Ir2CoPdSi2 (P3m1)

Ir2CoPdSi2 was derived from Ir2CoNiSi2 (P3m1; itself made from Ni2Si by substitution) by replacing Ni by Pd.

Structure relaxed by r2SCAN in our DFT code. Also run on that structure: the hybrid HSE06 (our DFT code). Relaxed separately: PBEsol (our DFT code).

Computing times, on virtual CPUs of a shared AMD EPYC server
Method | k-points | One run
r2SCAN (our DFT code) | 9×9×3 | 2.8 min on 1 CPU
r2SCAN (GPAW) | 9×9×3 | not given
PBEsol (our DFT code) | 9×9×3 | 96 s on 1 CPU
r2SCAN (our DFT code, second run) | 9×9×3 | 1.9 min on 1 CPU
HSE06 (our DFT code) | 9×9×3 | 2.2 min on 16 CPUs
HISS (our DFT code) | 9×9×3 | 2.1 min on 16 CPUs
PBEsol+DMFT (w2dynamics) | 10×10×4 | not given
One run is the wall time to compute the 12-atom cell from scratch, at fixed geometry with those k-points, plus any analysis of its bands, orbitals and charges, which differs between methods. DMFT's k-points and times are for primitive cells, which can have fewer atoms, and one run covers its bands and all the iterations of its loop.

r2SCAN tends to overstate a metal's moments. HSE06 tends to make a metal's bands too wide and its moments too large, so a GGA is often nearer to measurement. The density of states is a broadened average over interpolated bands, and can be 20% or more from the value at the Fermi level itself. Bulk Ir2CoPdSi2 was computed with parallel spins. At its relaxed geometry under PBEsol, the lower of two antiparallel starts ends about 20 meV per magnetic atom higher, and no other order was tried. That test may not hold for r2SCAN, which finds much larger moments.

The crystal is trigonal (P3m1). Its primitive cell in POSCAR format:
Ir2CoPdSi2
1.0
4.0385 0 0
-2.0192 3.4974 0
0 0 11.1809
Si Co Pd Ir
4 2 2 4
Direct
0.6667 0.3333 0.0968
0.3333 0.6667 0.3954
0.6667 0.3333 0.669
0.3333 0.6667 0.8611
0 0 0.2438
0.6667 0.3333 0.8873
0.3333 0.6667 0.1548
0 0 0.4764
0.6667 0.3333 0.3237
0 0 0.0119
0.3333 0.6667 0.6167
0 0 0.7632

Property | r2SCAN | HSE06 | PBEsol
Formation energy (eV/atom) | −0.392 | n/a | −0.450
Spin moment per atom (μB) | 0.18 | 0.32 | 0.12
Volume per atom (Å³) | 13.16 | n/a | 12.95
Density of states within 0.4 eV of E_F (states/eV per atom) | 0.49 | 0.30 | 0.65

It has no band gap in r2SCAN, and the states at the Fermi level are mainly Ir d and Co d. It has none in HSE06 or HISS either. r2SCAN-L in the program VASP has no result, as it failed a test of convergence. Dynamical mean-field theory (PBEsol+DMFT in w2dynamics; U = 7.3 eV and J = 0.88 eV on Co d; U = 5.1 eV and J = 0.7 eV on Pd d) describes the paramagnet at 600 K. Such results depend on U and J. The paramagnet is a metal whose quasiparticles are damped, so its mass enhancement is rough. It has a mass enhancement of 1.9 and unscreened d moments of up to 1.1 μB.

At 0 K, the machine-learned potential PET-OMat-S finds no imaginary vibration in a supercell of 48 atoms.